Relaxed structures: C

The amount of B in a sheet of strained C was varied, by putting it in place of one C atom in cells of 32, 18 and 8 atoms. In each cell the atoms relaxed at a fixed lattice.

A sheet of C, under +2% of biaxial strain in its plane, relaxed in PBEsol (Quantum ESPRESSO):
2
Lattice="2.5075 -0.0007 0 -1.2531 2.1719 0 0 0 13" pbc="T T F"
C 2.194 0.18 6.5
C 0.941 0.905 6.5

B substituting for C in a sheet of C, under +2% of biaxial strain in its plane, 3.12% B, spin-polarized, relaxed in PBEsol (Quantum ESPRESSO):
32
Lattice="10.03 -0.0028 0 -5.0126 8.6877 0 0 0 13" pbc="T T F"
C 2.253 0.147 6.5
C 9.658 0.145 6.5
C 4.715 0.177 6.5
C 7.196 0.177 6.5
B 0.941 0.905 6.5
C 3.47 0.891 6.5
C 5.956 0.904 6.5
C 8.441 0.89 6.5
C 5.956 2.347 6.5
C 0.941 2.42 6.5
C 3.452 2.353 6.5
C 8.46 2.352 6.5
C -0.313 3.102 6.5
C 2.195 3.102 6.5
C 4.697 3.072 6.5
C 7.215 3.071 6.5
C -0.317 4.537 6.5
C 2.2 4.536 6.5
C 4.7 4.525 6.5
C 7.214 4.524 6.5
C -1.567 5.248 6.5
C 3.45 5.246 6.5
C 0.942 5.252 6.5
C 5.957 5.252 6.5
C -1.557 6.686 6.5
C 0.942 6.695 6.5
C 3.441 6.684 6.5
C 5.957 6.69 6.5
C -2.796 7.407 6.5
C -0.307 7.417 6.5
C 2.192 7.417 6.5
C 4.681 7.405 6.5

B substituting for C in a sheet of C, under +2% of biaxial strain in its plane, 5.56% B, relaxed in PBEsol (Quantum ESPRESSO):
18
Lattice="7.5225 -0.0021 0 -3.7594 6.5157 0 0 0 13" pbc="T T F"
C 7.157 0.149 6.5
C 2.246 0.15 6.5
C 4.702 0.18 6.5
B 0.941 0.905 6.5
C 3.461 0.894 6.5
C 5.943 0.893 6.5
C 5.958 2.35 6.5
C 0.941 2.412 6.5
C 3.447 2.351 6.5
C -0.31 3.092 6.5
C 2.192 3.092 6.5
C 4.702 3.075 6.5
C -0.312 4.524 6.5
C 2.195 4.523 6.5
C 4.703 4.525 6.5
C -1.551 5.243 6.5
C 0.942 5.248 6.5
C 3.434 5.241 6.5

B substituting for C in a sheet of C, under +2% of biaxial strain in its plane, 12.5% B, spin-polarized, relaxed in PBEsol (Quantum ESPRESSO):
8
Lattice="5.015 -0.0014 0 -2.5063 4.3438 0 0 0 13" pbc="T T F"
C 2.23 0.16 6.5
C 4.666 0.159 6.5
B 0.941 0.905 6.5
C 3.448 0.889 6.5
C 0.941 2.393 6.5
C 3.448 2.352 6.5
C -0.3 3.084 6.5
C 2.182 3.083 6.5
